Relaxed structures: LiInPCl

In LiInPCl, every P atom was replaced by As or Bi. Each began in the structure of LiInPCl, and the atoms and the lattice relaxed within its symmetry.

LiInPCl (P-6m2), unstable to distortion according to a learned potential, relaxed in PBE (VASP):
{"group": "P-6m2", "cell": {"a": 5.037, "c": 4.917}, "sites": [["Cl", "1a", 0, 0, 0], ["In", "1c", "1/3", "2/3", 0], ["Li", "1b", 0, 0, 0.5], ["P", "1d", "1/3", "2/3", 0.5]]}

LiInAsCl (P-6m2), held on the lattice of LiInPCl, relaxed in PBE (VASP):
{"group": "P-6m2", "cell": {"a": 5.037, "c": 4.916}, "sites": [["As", "1d", "1/3", "2/3", 0.5], ["Cl", "1a", 0, 0, 0], ["In", "1c", "1/3", "2/3", 0], ["Li", "1b", 0, 0, 0.5]]}
